Crystal record: FeNiCo4InSb (R3m)

This crystal was derived from Fe2Co4InSb (R-3m; itself made from Co2FeSi by substitution) by making a 1 + 1 superlattice of Fe and Ni (0001) planes (on the ordered crystal's own axes).

Method
Structure relaxed by PBE in our DFT code. Also run on that structure: r2SCAN (our DFT code) and PW91 (VASP). Relaxed separately: the machine-learned potential MACE-MPA-0.

Computing times, on virtual CPUs of a shared Intel Xeon (Granite Rapids) server
Method | k-points | One run
PBE (our DFT code) | 10×10×10 | 2.1 min on 8 CPUs
PW91 (VASP) | 10×10×10 | not given
r2SCAN (our DFT code) | 10×10×10 | 3 min on 6 CPUs
MACE-MPA-0 | n/a | under 1 s on 1 CPU
One run is the wall time to compute the 8-atom cell from scratch, at fixed geometry with those k-points, plus any analysis of its bands, orbitals and charges, which differs between methods.

The density of states is a broadened average over interpolated bands, and can be 20% or more from the value at the Fermi level itself. The spins were started parallel, and another order may lie lower.

Properties
Property | Method and value
Formation energy (eV/atom) | PBE gives 0.074, MACE-MPA-0 gives 0.079
Spin moment per atom (μB) | PBE gives 0.99, r2SCAN gives 1.16, PW91 gives 0.94
Volume per atom (Å³) | PBE gives 13.24, MACE-MPA-0 gives 13.06
Bulk modulus (GPa) | MACE-MPA-0 gives 171
Density of states within 0.4 eV of E_F (states/eV per atom) | PBE gives 0.88, r2SCAN gives 0.53, PW91 gives 0.99

It has no band gap in PBE, and the states at the Fermi level are mainly Co d and Ni d.

Stability
At 0 K, MACE-MPA-0 finds no imaginary vibration in a supercell of 32 atoms. In PBE it is unstable against its elements.

Structure
The crystal is trigonal (R3m). Its primitive cell in POSCAR format:
FeNiCo4InSb
1.0
4.2182 0 0
-2.1091 3.6531 0
2.1091 1.2177 6.875
Ni Fe Co In Sb
1 1 4 1 1
Direct
0.5073 0.2536 0.2391
0.4926 0.7463 0.761
0.7584 0.3792 0.8623
0.2506 0.6253 0.124
0.7382 0.8691 0.3927
0.2522 0.1261 0.6218
0.995 0.9975 0.0076
0.0057 0.5028 0.4915